Relaxed structures: MgCdZnTe3

Films of MgCdZnTe3 with (010) faces were cut to different thicknesses. Each has the bulk's composition, and bare surfaces. Indices refer to the conventional cell of the ordered crystal (Imm2). On the tetragonal axes of the simpler crystal in which Mg and Zn aren't told apart, (010) is of the type {100}. The in-plane lattice was held at the bulk's, and all atoms relaxed.

MgCdZnTe3 (Imm2), relaxed in r2SCAN+rVV10:
{"group": "Imm2", "cell": {"a": 4.468, "b": 4.479, "c": 19.164}, "sites": [["Cd", "2b", 0, 0.5, 0.0035], ["Mg", "2b", 0, 0.5, 0.3295], ["Te", "2a", 0, 0, 0.0919], ["Te", "2a", 0, 0, 0.4144], ["Te", "2a", 0, 0, 0.7433], ["Zn", "2b", 0, 0.5, 0.6674]]}

The (010) surface of MgCdZnTe3 (Imm2), 4.5 Å film, relaxed in HSE06:
12
Lattice="4.5061 0 0 0 19.2619 0 0 0 15.2345" pbc="T T F"
Te 0 14.576 6.13
Te 0 8.164 6.31
Te 0 2.069 6.367
Mg 2.253 15.694 7.196
Cd 2.253 9.426 7.306
Zn 2.253 3.042 7.371
Zn 0 12.673 7.863
Cd 0 19.057 7.929
Mg 0 6.063 8.038
Te 2.253 11.7 8.868
Te 2.253 17.795 8.925
Te 2.253 4.945 9.104

The (010) surface of MgCdZnTe3 (Imm2), 4.5 Å film, relaxed in PBEsol:
12
Lattice="4.4587 0 0 0 19.1103 0 0 0 15.2345" pbc="T T F"
Te 0 14.423 6.14
Te 0 2.063 6.323
Te 0 8.138 6.314
Mg 2.229 15.549 7.242
Zn 2.229 3.01 7.348
Cd 2.229 9.37 7.348
Zn 0 12.565 7.887
Cd 0 18.925 7.887
Mg 0 5.994 7.993
Te 2.229 11.618 8.911
Te 2.229 17.693 8.921
Te 2.229 4.868 9.095

The (010) surface of MgCdZnTe3 (Imm2), 4.5 Å film, relaxed in r2SCAN:
12
Lattice="4.4938 0 0 0 19.2506 0 0 0 15.2345" pbc="T T F"
Te 0 14.548 6.14
Te 0 2.082 6.347
Te 0 8.171 6.315
Mg 2.247 15.67 7.213
Cd 2.247 9.431 7.327
Zn 2.247 3.036 7.361
Zn 0 12.662 7.873
Cd 0 19.056 7.908
Mg 0 6.045 8.021
Te 2.247 11.707 8.887
Te 2.247 17.797 8.919
Te 2.247 4.923 9.095

The (010) surface of MgCdZnTe3 (Imm2), 4.5 Å film, relaxed in r2SCAN+rVV10:
12
Lattice="4.468 0 0 0 19.1637 0 0 0 15.2345" pbc="T T F"
Te 0 14.478 6.125
Te 0 2.076 6.343
Te 0 8.133 6.305
Mg 2.234 15.597 7.218
Cd 2.234 9.392 7.328
Zn 2.234 3.023 7.37
Zn 0 12.605 7.864
Cd 0 18.974 7.907
Mg 0 6.015 8.017
Te 2.234 11.658 8.892
Te 2.234 17.715 8.93
Te 2.234 4.897 9.11

The (010) surface of MgCdZnTe3 (Imm2), 6.7 Å film, relaxed in HSE06:
18
Lattice="4.5061 0 0 0 19.2619 0 0 0 17.469" pbc="T T F"
Te 0 1.785 6.289
Te 0 7.976 6.292
Te 0 14.354 6.368
Cd 2.253 9.426 6.944
Mg 2.253 15.765 6.905
Zn 2.253 2.964 6.965
Cd 0 0.338 8.734
Te 2.253 4.899 8.734
Mg 0 6.607 8.734
Te 2.253 11.574 8.734
Zn 0 13.12 8.734
Te 2.253 17.832 8.734
Zn 2.253 2.964 10.504
Cd 2.253 9.426 10.525
Mg 2.253 15.765 10.564
Te 0 14.354 11.101
Te 0 1.785 11.18
Te 0 7.976 11.177

The (010) surface of MgCdZnTe3 (Imm2), 6.7 Å film, relaxed in PBEsol:
18
Lattice="4.4587 0 0 0 19.1103 0 0 0 17.469" pbc="T T F"
Te 0 1.766 6.297
Te 0 7.922 6.29
Te 0 14.204 6.373
Mg 2.229 15.639 6.935
Zn 2.229 2.917 7.011
Cd 2.229 9.345 7.007
Cd 0 0.37 8.734
Te 2.229 4.855 8.734
Mg 0 6.577 8.734
Te 2.229 11.511 8.734
Zn 0 13.035 8.734
Te 2.229 17.728 8.734
Zn 2.229 2.917 10.458
Cd 2.229 9.345 10.462
Mg 2.229 15.639 10.534
Te 0 14.204 11.096
Te 0 1.766 11.172
Te 0 7.922 11.179

The (010) surface of MgCdZnTe3 (Imm2), 6.7 Å film, relaxed in r2SCAN:
18
Lattice="4.4938 0 0 0 19.2506 0 0 0 17.469" pbc="T T F"
Te 0 1.791 6.283
Te 0 7.968 6.296
Te 0 14.342 6.369
Mg 2.247 15.76 6.906
Zn 2.247 2.943 6.986
Cd 2.247 9.416 6.976
Cd 0 0.358 8.734
Te 2.247 4.879 8.734
Mg 0 6.593 8.734
Te 2.247 11.59 8.734
Zn 0 13.129 8.734
Te 2.247 17.83 8.734
Zn 2.247 2.943 10.483
Cd 2.247 9.416 10.493
Mg 2.247 15.76 10.563
Te 0 14.342 11.1
Te 0 1.791 11.186
Te 0 7.968 11.173

The (010) surface of MgCdZnTe3 (Imm2), 6.7 Å film, relaxed in r2SCAN+rVV10:
18
Lattice="4.468 0 0 0 19.1637 0 0 0 17.469" pbc="T T F"
Te 0 1.775 6.28
Te 0 7.924 6.296
Te 0 14.267 6.368
Mg 2.234 15.697 6.905
Zn 2.234 2.927 6.99
Cd 2.234 9.375 6.987
Cd 0 0.371 8.734
Te 2.234 4.854 8.734
Mg 0 6.567 8.734
Te 2.234 11.542 8.734
Zn 0 13.077 8.734
Te 2.234 17.759 8.734
Zn 2.234 2.927 10.479
Cd 2.234 9.375 10.482
Mg 2.234 15.697 10.564
Te 0 14.267 11.101
Te 0 1.775 11.189
Te 0 7.924 11.173

The (010) surface of MgCdZnTe3 (Imm2), 8.9 Å film, relaxed in r2SCAN+rVV10:
24
Lattice="4.468 0 0 0 19.1637 0 0 0 19.7035" pbc="T T F"
Te 0 7.851 6.197
Te 0 1.88 6.309
Te 0 14.275 6.262
Cd 2.234 9.23 7.038
Mg 2.234 15.582 7.084
Zn 2.234 2.94 7.17
Zn 0 12.916 8.485
Cd 0 0.283 8.609
Mg 0 6.473 8.58
Te 2.234 11.44 8.705
Te 2.234 17.708 8.825
Te 2.234 4.82 8.955
Te 0 14.402 10.749
Te 0 8.127 10.879
Te 0 1.858 10.999
Cd 2.234 9.865 11.095
Mg 2.234 16.055 11.124
Zn 2.234 3.334 11.219
Zn 0 12.522 12.534
Mg 0 6.001 12.619
Cd 0 18.812 12.665
Te 2.234 4.694 13.441
Te 2.234 11.462 13.395
Te 2.234 17.433 13.506

The (010) surface of MgCdZnTe3 (Imm2), 11.2 Å film, relaxed in HSE06:
30
Lattice="4.5061 0 0 0 19.2619 0 0 0 21.938" pbc="T T F"
Te 0 1.787 6.243
Te 0 7.928 6.232
Te 0 14.269 6.35
Zn 2.253 2.91 7.013
Cd 2.253 9.327 6.983
Mg 2.253 15.624 6.995
Cd 0 0.231 8.593
Mg 0 6.496 8.606
Te 2.253 11.493 8.72
Zn 0 12.99 8.663
Te 2.253 17.764 8.702
Te 2.253 4.835 8.775
Te 0 1.825 10.969
Zn 2.253 3.316 10.969
Te 0 8.046 10.969
Cd 2.253 9.779 10.969
Te 0 14.444 10.969
Mg 2.253 16.133 10.969
Te 2.253 4.835 13.163
Te 2.253 11.493 13.218
Te 2.253 17.764 13.236
Cd 0 0.231 13.345
Mg 0 6.496 13.332
Zn 0 12.99 13.275
Zn 2.253 2.91 14.925
Mg 2.253 15.624 14.943
Cd 2.253 9.327 14.955
Te 0 14.269 15.588
Te 0 1.787 15.695
Te 0 7.928 15.706

The (010) surface of MgCdZnTe3 (Imm2), 11.2 Å film, relaxed in PBEsol:
30
Lattice="4.4587 0 0 0 19.1103 0 0 0 21.938" pbc="T T F"
Te 0 7.884 6.245
Te 0 1.772 6.272
Te 0 14.106 6.381
Zn 2.229 2.864 7.074
Cd 2.229 9.248 7.062
Mg 2.229 15.471 7.074
Cd 0 0.259 8.618
Mg 0 6.457 8.612
Zn 0 12.888 8.693
Te 2.229 17.657 8.715
Te 2.229 4.785 8.8
Te 2.229 11.415 8.755
Te 0 1.827 10.969
Zn 2.229 3.291 10.969
Te 0 7.989 10.969
Cd 2.229 9.702 10.969
Te 0 14.319 10.969
Mg 2.229 16.028 10.969
Te 2.229 4.785 13.138
Te 2.229 11.415 13.183
Zn 0 12.888 13.245
Te 2.229 17.657 13.223
Cd 0 0.259 13.32
Mg 0 6.457 13.326
Zn 2.229 2.864 14.864
Cd 2.229 9.248 14.876
Mg 2.229 15.471 14.864
Te 0 14.106 15.557
Te 0 1.772 15.666
Te 0 7.884 15.693

The (010) surface of MgCdZnTe3 (Imm2), 11.2 Å film, relaxed in r2SCAN:
30
Lattice="4.4938 0 0 0 19.2506 0 0 0 21.938" pbc="T T F"
Te 0 1.801 6.243
Te 0 7.921 6.237
Te 0 14.245 6.358
Zn 2.247 2.896 7.038
Cd 2.247 9.314 7.016
Mg 2.247 15.606 7.007
Cd 0 0.247 8.594
Mg 0 6.486 8.61
Te 2.247 11.5 8.727
Zn 0 12.989 8.673
Te 2.247 17.76 8.697
Te 2.247 4.819 8.783
Te 0 1.833 10.969
Zn 2.247 3.311 10.969
Te 0 8.039 10.969
Cd 2.247 9.779 10.969
Te 0 14.434 10.969
Mg 2.247 16.134 10.969
Te 2.247 4.819 13.155
Te 2.247 11.5 13.211
Te 2.247 17.76 13.241
Cd 0 0.247 13.344
Mg 0 6.486 13.328
Zn 0 12.989 13.265
Zn 2.247 2.896 14.9
Cd 2.247 9.314 14.922
Mg 2.247 15.606 14.931
Te 0 14.245 15.58
Te 0 1.801 15.695
Te 0 7.921 15.701

The (010) surface of MgCdZnTe3 (Imm2), 11.2 Å film, relaxed in r2SCAN+rVV10:
30
Lattice="4.468 0 0 0 19.1637 0 0 0 21.938" pbc="T T F"
Te 0 1.787 6.249
Te 0 7.882 6.245
Te 0 14.164 6.366
Cd 2.234 9.273 7.042
Mg 2.234 15.537 7.016
Zn 2.234 2.878 7.054
Cd 0 0.256 8.603
Mg 0 6.46 8.613
Te 2.234 11.451 8.743
Zn 0 12.934 8.685
Te 2.234 17.685 8.705
Te 2.234 4.796 8.793
Te 0 1.826 10.969
Zn 2.234 3.297 10.969
Te 0 7.999 10.969
Cd 2.234 9.734 10.969
Te 0 14.371 10.969
Mg 2.234 16.069 10.969
Te 2.234 4.796 13.145
Te 2.234 11.451 13.195
Te 2.234 17.685 13.233
Cd 0 0.256 13.335
Mg 0 6.46 13.325
Zn 0 12.934 13.253
Zn 2.234 2.878 14.884
Cd 2.234 9.273 14.896
Mg 2.234 15.537 14.922
Te 0 14.164 15.572
Te 0 1.787 15.689
Te 0 7.882 15.693
